Crystal record: CaRhP (P42/mmc)

This crystal was built from CaRhN (P42/mmc) by replacing N by P.

How was it computed?
VASP relaxed the cell in r2SCAN, with PBE PAW potentials (P, Ca_sv, Rh_pv), a 520 eV cutoff, Gaussian smearing of 0.1 eV. A copy was also relaxed with PBEsol (VASP) and the machine-learned potential SevenNet-l3i5.

Computing times, on virtual CPUs of a shared Intel Xeon server
Method | k-points | One run
r2SCAN (VASP) | 9×9×5 | not given
PBEsol (VASP) | 9×9×5 | not given
SevenNet-l3i5 | n/a | under 1 s on 1 CPU
PBEsol+DMFT (w2dynamics) | 8×8×6 | 7 min on 8 CPUs
One run is the wall time to compute the 6-atom cell from scratch, at fixed geometry with those k-points, plus any analysis of its bands, orbitals and charges, which differs between methods. DMFT's k-points and times are for primitive cells, which can have fewer atoms, and one run covers its bands and all the iterations of its loop.

A machine-learned potential finds that this structure, once disturbed, distorts and gains at least 318 meV per atom. In a related crystal, the reflectance at 589 nm and refractive index at 589 nm still moved on a denser k-mesh. The formation energy's elemental references include orthorhombic P. Optical values are for the mean permittivity over polarisations, from direct transitions, broadened by 0.1 eV or more, and lack excitons, local fields and phonons. They have a k-mesh of their own (16×16×8), which can leave them a few per cent off. Free electrons have Gaussian fillings of 0.2 eV here, and an assumed damping of 0.1 eV. In tests on known metals, the reflectance of orange or red light was typically 5 points off, but up to 30 in coloured ones such as copper and gold. In tests on known crystals, the index and extinction at 193 nm were typically 0.1 off, and at times 0.6. The density of states is a broadened average over interpolated bands, and can be 20% or more from the value at the Fermi level itself.

Where are the atoms?
The crystal is tetragonal (P42/mmc). Its primitive cell in POSCAR format:
CaRhP
1.0
4.3351 0 0
0 4.3351 0
0 0 7.34
P Ca Rh
2 2 2
Direct
0 0.5 0
0.5 0 0.5
0 0 0.25
0 0 0.75
0.5 0.5 0
0.5 0.5 0.5

What is known of its stability?
At 0 K, PBEsol finds it unstable, with imaginary vibration at the zone centre (down to 97i cm⁻¹).

What does the calculation predict?
Property | r2SCAN | PBEsol | SevenNet-l3i5
Formation energy (eV/atom) | −0.622 | −0.480 | −0.521
Volume per atom (Å³) | 22.99 | 22.11 | 23.65
Reflectance at 589 nm (%) | 53.2 | 53.2 | n/a
Refractive index at 589 nm | 1.10 | 1.38 | n/a
Extinction coefficient at 193 nm | 1.26 | 1.45 | n/a
Density of states at E_F (states/eV per atom) | 0.56 | 0.57 | n/a

It has no band gap in r2SCAN, and the states at the Fermi level are mainly Rh d. Dynamical mean-field theory (PBEsol+DMFT in w2dynamics; U = 4.5 eV and J = 0.67 eV on Rh d; a static U of 2 eV on P p) describes the paramagnet at 600 K. Such results depend on U and J, and some true Mott insulators stay metals. The paramagnet is a Fermi liquid. It has a mass enhancement of 1.1 and no large unscreened d moment.